Relaxed structures: Sn2Si3Ge5

In Sn2Si3Ge5, one Si atom in 9 (site 1 of 3) was replaced by B, Ga or Sb. All runs used one cell of 30 atoms, in which the atoms and the lattice relaxed.

Sn2Si3Ge5 (Cm), relaxed in r2SCAN (VASP):
{"group": "Cm", "cell": {"a": 13.524, "b": 4.072, "c": 9.981, "beta": 119.34}, "sites": [["Ge", "2a", 0.0119, 0, 0.2489], ["Ge", "2a", 0.0827, 0.5, 0.6223], ["Ge", "2a", 0.1917, 0, 0.047], ["Ge", "2a", 0.3001, 0.5, 0.4735], ["Ge", "2a", 0.4121, 0, 0.857], ["Si", "2a", 0.0016, 0, 0.0005], ["Si", "2a", 0.1001, 0.5, 0.394], ["Si", "2a", 0.3989, 0, 0.6068], ["Sn", "2a", 0.1967, 0, 0.7885], ["Sn", "2a", 0.3042, 0.5, 0.2115]]}

Sn2Si3Ge5 (Cm), relaxed in PBEsol (GPAW):
{"group": "Cm", "cell": {"a": 13.514, "b": 4.073, "c": 9.978, "beta": 119.34}, "sites": [["Ge", "2a", 0.0115, 0, 0.2488], ["Ge", "2a", 0.083, 0.5, 0.6227], ["Ge", "2a", 0.1922, 0, 0.0471], ["Ge", "2a", 0.3001, 0.5, 0.4733], ["Ge", "2a", 0.412, 0, 0.8571], ["Si", "2a", 0.0013, 0, 0.0004], ["Si", "2a", 0.0999, 0.5, 0.3936], ["Si", "2a", 0.3989, 0, 0.6067], ["Sn", "2a", 0.1969, 0, 0.7883], ["Sn", "2a", 0.3042, 0.5, 0.2118]]}

B substituting for Si (site 1 of 3) in Sn2Si3Ge5 (Cm), 1 in 9, relaxed in r2SCAN (VASP):
30
Lattice="-6.7356 -6.0026 -0.0228 -6.7356 6.0026 -0.0228 4.8692 0 -8.6196" pbc="T T T"
B -8.584 0 -8.653
Ge 0.474 -2 -8.256
Ge -6.519 0 -8.288
Ge 0.474 2 -8.256
Sn -5.558 -1.962 -6.833
Sn 1.286 0 -6.813
Sn -5.558 1.962 -6.833
Ge -9.538 0 -6.74
Ge -2.935 -1.994 -6.508
Ge -2.935 1.994 -6.508
Si -2.436 -4.037 -5.293
Si -2.436 4.037 -5.293
Si -2.419 0 -5.235
Ge -6.885 -2.03 -4.553
Ge -0.096 0 -4.562
Ge -6.885 2.03 -4.553
Si -6.177 -4.023 -3.352
Si -6.208 0 -3.416
Si -6.177 4.023 -3.352
Ge -3.774 -4.013 -3.301
Ge -3.805 0 -3.277
Ge -3.774 4.013 -3.301
Sn -2.977 -1.998 -1.821
Sn -9.835 0 -1.781
Sn -2.977 1.998 -1.821
Ge -7.253 0 -1.245
Ge -7.162 -4.209 -1.135
Ge -7.162 4.209 -1.135
Si -6.726 -2.055 -0.033
Si -6.726 2.055 -0.033

B substituting for Si (site 1 of 3) in Sn2Si3Ge5 (Cm), 1 in 9, relaxed in PBEsol (GPAW):
30
Lattice="-6.7292 -5.9985 -0.0233 -6.7292 5.9985 -0.0233 4.864 0 -8.6148" pbc="T T T"
B -8.581 0 -8.651
Ge 0.481 -1.999 -8.254
Ge -6.521 0 -8.28
Ge 0.481 1.999 -8.254
Sn -5.555 -1.958 -6.827
Ge -9.528 0 -6.751
Sn 1.289 0 -6.808
Sn -5.555 1.958 -6.827
Ge -2.938 -1.991 -6.506
Ge -2.938 1.991 -6.506
Si -2.438 -4.039 -5.299
Si -2.438 4.039 -5.299
Si -2.416 0 -5.231
Ge -6.881 -2.033 -4.553
Ge -0.09 0 -4.56
Ge -6.881 2.033 -4.553
Si -6.207 0 -3.419
Si -6.172 -4.02 -3.343
Ge -3.766 -4.012 -3.297
Ge -3.802 0 -3.268
Si -6.172 4.02 -3.343
Ge -3.766 4.012 -3.297
Sn -2.965 -1.999 -1.823
Sn -9.829 0 -1.774
Sn -2.965 1.999 -1.823
Ge -7.252 0 -1.246
Ge -7.154 -4.218 -1.127
Ge -7.154 4.218 -1.127
Si -6.723 -2.058 -0.039
Si -6.723 2.058 -0.039

Ga substituting for Si (site 1 of 3) in Sn2Si3Ge5 (Cm), 1 in 9, relaxed in r2SCAN (VASP):
30
Lattice="-6.7823 -6.0938 -0.0246 -6.7823 6.0938 -0.0246 4.901 0 -8.7155" pbc="T T T"
Ge -6.294 0 -8.361
Ge 0.48 -2.027 -8.318
Ge 0.48 2.027 -8.318
Sn -5.544 -2.017 -6.919
Sn -5.544 2.017 -6.919
Sn 1.217 0 -6.85
Ge -2.927 -2.046 -6.566
Ge -9.733 0 -6.567
Ge -2.927 2.046 -6.566
Si -2.457 -4.076 -5.279
Si -2.458 0 -5.303
Si -2.457 4.076 -5.279
Ge -6.906 -2.019 -4.648
Ge -0.153 0 -4.589
Ge -6.906 2.019 -4.648
Si -6.244 -4.046 -3.467
Si -6.212 0 -3.462
Si -6.244 4.046 -3.467
Ge -3.836 -4.063 -3.305
Ge -3.803 0 -3.304
Ge -3.836 4.063 -3.305
Sn -9.838 0 -1.87
Sn -3.065 -2.046 -1.844
Sn -3.065 2.046 -1.844
Ge -7.278 -4.036 -1.287
Ge -7.259 0 -1.278
Ge -7.278 4.036 -1.287
Si -6.765 -2.027 -0.036
Ga -0.011 0 -0.011
Si -6.765 2.027 -0.036

Ga substituting for Si (site 1 of 3) in Sn2Si3Ge5 (Cm), 1 in 9, relaxed in PBEsol (GPAW):
30
Lattice="-6.7799 -6.0943 -0.0244 -6.7799 6.0943 -0.0244 4.8995 0 -8.7142" pbc="T T T"
Ge -6.285 0 -8.362
Ge 0.487 -2.026 -8.313
Ge 0.487 2.026 -8.313
Sn -5.54 -2.016 -6.916
Sn -5.54 2.016 -6.916
Sn 1.215 0 -6.841
Ge -2.929 -2.048 -6.565
Ge -9.735 0 -6.565
Ge -2.929 2.048 -6.565
Si -2.457 -4.077 -5.278
Si -2.461 0 -5.307
Si -2.457 4.077 -5.278
Ge -6.901 -2.017 -4.651
Ge -6.901 2.017 -4.651
Ge -0.156 0 -4.588
Si -6.245 -4.045 -3.47
Si -6.207 0 -3.461
Si -6.245 4.045 -3.47
Ge -3.835 -4.064 -3.299
Ge -3.797 0 -3.298
Ge -3.835 4.064 -3.299
Sn -9.828 0 -1.872
Sn -3.063 -2.047 -1.844
Sn -3.063 2.047 -1.844
Ge -7.28 -4.033 -1.288
Ge -7.257 0 -1.277
Ge -7.28 4.033 -1.288
Si -6.764 -2.027 -0.036
Ga -0.015 0 -0.015
Si -6.764 2.027 -0.036

Sb substituting for Si (site 1 of 3) in Sn2Si3Ge5 (Cm), 1 in 9, relaxed in r2SCAN (VASP):
30
Lattice="-6.7864 -6.2335 0.0093 -6.7864 6.2335 0.0093 4.9476 0 -8.727" pbc="T T T"
Si -1.815 -2.024 -8.704
Si -1.815 2.024 -8.704
Ge 0.535 -2.072 -8.296
Ge -6.05 0 -8.278
Ge 0.535 2.072 -8.296
Sn -5.522 -2.107 -6.855
Sn 1.191 0 -6.852
Sn -5.522 2.107 -6.855
Ge -2.89 -2.078 -6.529
Ge -2.89 2.078 -6.529
Ge -9.781 0 -6.336
Si -2.419 -4.127 -5.256
Si -2.447 0 -5.295
Si -2.419 4.127 -5.256
Ge -6.88 -2.055 -4.58
Ge -0.145 0 -4.563
Ge -6.88 2.055 -4.58
Si -6.223 -4.134 -3.478
Si -6.223 4.134 -3.478
Si -6.2 0 -3.421
Ge -3.812 -4.146 -3.287
Ge -3.783 0 -3.291
Ge -3.812 4.146 -3.287
Sn -3.113 -2.084 -1.852
Sn -9.826 0 -1.895
Sn -3.113 2.084 -1.852
Ge -7.31 -3.951 -1.334
Ge -7.31 3.951 -1.334
Ge -7.252 0 -1.24
Sb -0.004 0 -0.02

Sb substituting for Si (site 1 of 3) in Sn2Si3Ge5 (Cm), 1 in 9, relaxed in PBEsol (GPAW):
30
Lattice="-6.7831 -6.2292 0.008 -6.7831 6.2292 0.008 4.9435 0 -8.7196" pbc="T T T"
Si -1.819 -2.026 -8.696
Si -1.819 2.026 -8.696
Ge 0.539 -2.072 -8.289
Ge -6.043 0 -8.274
Ge 0.539 2.072 -8.289
Sn -5.524 -2.105 -6.847
Sn 1.187 0 -6.848
Sn -5.524 2.105 -6.847
Ge -2.897 -2.078 -6.524
Ge -2.897 2.078 -6.524
Ge -9.783 0 -6.337
Si -2.418 -4.124 -5.256
Si -2.449 0 -5.298
Si -2.418 4.124 -5.256
Ge -6.876 -2.052 -4.575
Ge -0.145 0 -4.564
Ge -6.876 2.052 -4.575
Si -6.219 -4.135 -3.48
Si -6.219 4.135 -3.48
Si -6.196 0 -3.417
Ge -3.807 -4.144 -3.282
Ge -3.778 0 -3.287
Ge -3.807 4.144 -3.282
Sn -3.111 -2.081 -1.852
Sn -9.818 0 -1.899
Sn -3.111 2.081 -1.852
Ge -7.309 -3.958 -1.334
Ge -7.309 3.958 -1.334
Ge -7.253 0 -1.237
Sb -0.002 0 -0.019
